Relaxed structures: AgInSe2

In AgInSe2, one Ag atom in 10 was replaced by Si, Sc or Re. All runs used one cell of 40 atoms, in which the atoms and the lattice relaxed.

AgInSe2 (I-42d), relaxed in r2SCAN+D3(BJ):
{"group": "I-42d", "cell": {"a": 6.118, "c": 11.799}, "sites": [["Ag", "4a", 0, 0, 0], ["In", "4b", 0, 0, 0.5], ["Se", "8d", 0.2439, 0.25, 0.625]]}

Si substituting for Ag in AgInSe2 (I-42d), 1 in 10, relaxed in r2SCAN:
{"group": "I-4", "cell": {"a": 13.895, "c": 11.724}, "sites": [["Ag", "2b", 0, 0, 0.5], ["Ag", "8g", 0.0973, 0.6954, 0.9881], ["Ag", "8g", 0.1038, 0.2051, 0.2477], ["In", "2a", 0, 0, 0], ["In", "2c", 0, 0.5, 0.25], ["In", "8g", 0.1024, 0.6996, 0.503], ["In", "8g", 0.1039, 0.1886, 0.7526], ["Se", "8g", 0.0454, 0.8443, 0.3785], ["Se", "8g", 0.0465, 0.3417, 0.6361], ["Se", "8g", 0.0486, 0.8538, 0.8734], ["Se", "8g", 0.0501, 0.3542, 0.1211], ["Se", "8g", 0.2461, 0.751, 0.1207], ["Si", "2d", 0, 0.5, 0.75]]}

Si substituting for Ag in AgInSe2 (I-42d), 1 in 10, relaxed in PBEsol:
{"group": "I-4", "cell": {"a": 13.672, "c": 11.777}, "sites": [["Ag", "2b", 0, 0, 0.5], ["Ag", "8g", 0.0968, 0.6943, 0.9883], ["Ag", "8g", 0.1031, 0.2046, 0.2479], ["In", "2a", 0, 0, 0], ["In", "2c", 0, 0.5, 0.25], ["In", "8g", 0.1033, 0.7004, 0.5019], ["In", "8g", 0.1042, 0.1887, 0.7539], ["Se", "8g", 0.043, 0.8464, 0.3782], ["Se", "8g", 0.0471, 0.3436, 0.6352], ["Se", "8g", 0.049, 0.3511, 0.1215], ["Se", "8g", 0.0516, 0.8521, 0.8739], ["Se", "8g", 0.2444, 0.7472, 0.1204], ["Si", "2d", 0, 0.5, 0.75]]}

Si substituting for Ag in AgInSe2 (I-42d), 1 in 10, relaxed in r2SCAN+D3(BJ):
{"group": "I-4", "cell": {"a": 13.849, "c": 11.593}, "sites": [["Ag", "2b", 0, 0, 0.5], ["Ag", "8g", 0.0968, 0.6945, 0.9858], ["Ag", "8g", 0.1051, 0.2064, 0.247], ["In", "2a", 0, 0, 0], ["In", "2c", 0, 0.5, 0.25], ["In", "8g", 0.1022, 0.6997, 0.5043], ["In", "8g", 0.1045, 0.1865, 0.7527], ["Se", "8g", 0.0435, 0.8437, 0.3789], ["Se", "8g", 0.0469, 0.3401, 0.6376], ["Se", "8g", 0.0491, 0.854, 0.873], ["Se", "8g", 0.0498, 0.3544, 0.12], ["Se", "8g", 0.2447, 0.751, 0.1198], ["Si", "2d", 0, 0.5, 0.75]]}

Sc substituting for Ag in AgInSe2 (I-42d), 1 in 10, spin-polarized, relaxed in r2SCAN:
{"group": "I-4", "cell": {"a": 13.759, "c": 12.043}, "sites": [["Ag", "2b", 0, 0, 0.5], ["Ag", "8g", 0.0989, 0.6988, 0.9965], ["Ag", "8g", 0.0997, 0.2005, 0.2507], ["In", "2a", 0, 0, 0], ["In", "2c", 0, 0.5, 0.25], ["In", "8g", 0.1022, 0.1951, 0.7551], ["In", "8g", 0.1035, 0.6996, 0.4966], ["Sc", "2d", 0, 0.5, 0.75], ["Se", "8g", 0.046, 0.3478, 0.63], ["Se", "8g", 0.0492, 0.352, 0.1256], ["Se", "8g", 0.0493, 0.8523, 0.8754], ["Se", "8g", 0.0513, 0.8484, 0.3766], ["Se", "8g", 0.2499, 0.2501, 0.3778]]}

Sc substituting for Ag in AgInSe2 (I-42d), 1 in 10, spin-polarized, relaxed in PBEsol (doubtful):
{"group": "I-4", "cell": {"a": 13.542, "c": 12.09}, "sites": [["Ag", "2b", 0, 0, 0.5], ["Ag", "8g", 0.0978, 0.6954, 0.9957], ["Ag", "8g", 0.0999, 0.2003, 0.2504], ["In", "2a", 0, 0, 0], ["In", "2c", 0, 0.5, 0.25], ["In", "8g", 0.1034, 0.1935, 0.7593], ["In", "8g", 0.1035, 0.7012, 0.495], ["Sc", "2d", 0, 0.5, 0.75], ["Se", "8g", 0.0474, 0.3481, 0.632], ["Se", "8g", 0.0478, 0.3493, 0.126], ["Se", "8g", 0.0487, 0.8521, 0.3744], ["Se", "8g", 0.0526, 0.85, 0.8768], ["Se", "8g", 0.2456, 0.252, 0.379]]}

Sc substituting for Ag in AgInSe2 (I-42d), 1 in 10, spin-polarized, relaxed in r2SCAN+D3(BJ):
{"group": "I-4", "cell": {"a": 13.683, "c": 11.966}, "sites": [["Ag", "2b", 0, 0, 0.5], ["Ag", "8g", 0.0991, 0.698, 0.9956], ["Ag", "8g", 0.1, 0.201, 0.2504], ["In", "2a", 0, 0, 0], ["In", "2c", 0, 0.5, 0.25], ["In", "8g", 0.1022, 0.1945, 0.7553], ["In", "8g", 0.1034, 0.6998, 0.4967], ["Sc", "2d", 0, 0.5, 0.75], ["Se", "8g", 0.0461, 0.3472, 0.6304], ["Se", "8g", 0.0488, 0.3518, 0.1252], ["Se", "8g", 0.0498, 0.8521, 0.8756], ["Se", "8g", 0.0506, 0.8486, 0.3764], ["Se", "8g", 0.2495, 0.7496, 0.1221]]}

Re substituting for Ag in AgInSe2 (I-42d), 1 in 10, spin-polarized, relaxed in r2SCAN:
{"group": "I-4", "cell": {"a": 13.68, "c": 12.027}, "sites": [["Ag", "2b", 0, 0, 0.5], ["Ag", "8g", 0.0984, 0.1978, 0.2499], ["Ag", "8g", 0.1001, 0.6974, 0.9971], ["In", "2a", 0, 0, 0], ["In", "2c", 0, 0.5, 0.25], ["In", "8g", 0.099, 0.698, 0.499], ["In", "8g", 0.1037, 0.1994, 0.7545], ["Re", "2d", 0, 0.5, 0.75], ["Se", "8g", 0.0455, 0.3622, 0.6391], ["Se", "8g", 0.0474, 0.8505, 0.8757], ["Se", "8g", 0.0493, 0.3516, 0.1258], ["Se", "8g", 0.0533, 0.8489, 0.3766], ["Se", "8g", 0.2482, 0.2484, 0.3792]]}

Re substituting for Ag in AgInSe2 (I-42d), 1 in 10, spin-polarized, relaxed in PBEsol:
{"group": "I-4", "cell": {"a": 13.504, "c": 12.01}, "sites": [["Ag", "2b", 0, 0, 0.5], ["Ag", "8g", 0.0989, 0.697, 0.997], ["Ag", "8g", 0.0993, 0.1981, 0.2495], ["In", "2a", 0, 0, 0], ["In", "2c", 0, 0.5, 0.25], ["In", "8g", 0.0984, 0.6989, 0.4985], ["In", "8g", 0.1045, 0.1987, 0.7554], ["Re", "2d", 0, 0.5, 0.75], ["Se", "8g", 0.0477, 0.3635, 0.6385], ["Se", "8g", 0.0486, 0.3492, 0.1259], ["Se", "8g", 0.0499, 0.8508, 0.3755], ["Se", "8g", 0.05, 0.8491, 0.8757], ["Se", "8g", 0.2448, 0.2499, 0.3803]]}

Re substituting for Ag in AgInSe2 (I-42d), 1 in 10, spin-polarized, relaxed in r2SCAN+D3(BJ) (doubtful):
{"group": "I-4", "cell": {"a": 13.664, "c": 11.797}, "sites": [["Ag", "2b", 0, 0, 0.5], ["Ag", "8g", 0.099, 0.6956, 0.9934], ["Ag", "8g", 0.1008, 0.2009, 0.2471], ["In", "2a", 0, 0, 0], ["In", "2c", 0, 0.5, 0.25], ["In", "8g", 0.0986, 0.6996, 0.5027], ["In", "8g", 0.1044, 0.1968, 0.7534], ["Re", "2d", 0, 0.5, 0.75], ["Se", "8g", 0.0459, 0.3573, 0.6413], ["Se", "8g", 0.0472, 0.8512, 0.8749], ["Se", "8g", 0.05, 0.8477, 0.3762], ["Se", "8g", 0.0504, 0.3532, 0.1229], ["Se", "8g", 0.2481, 0.2513, 0.3798]]}
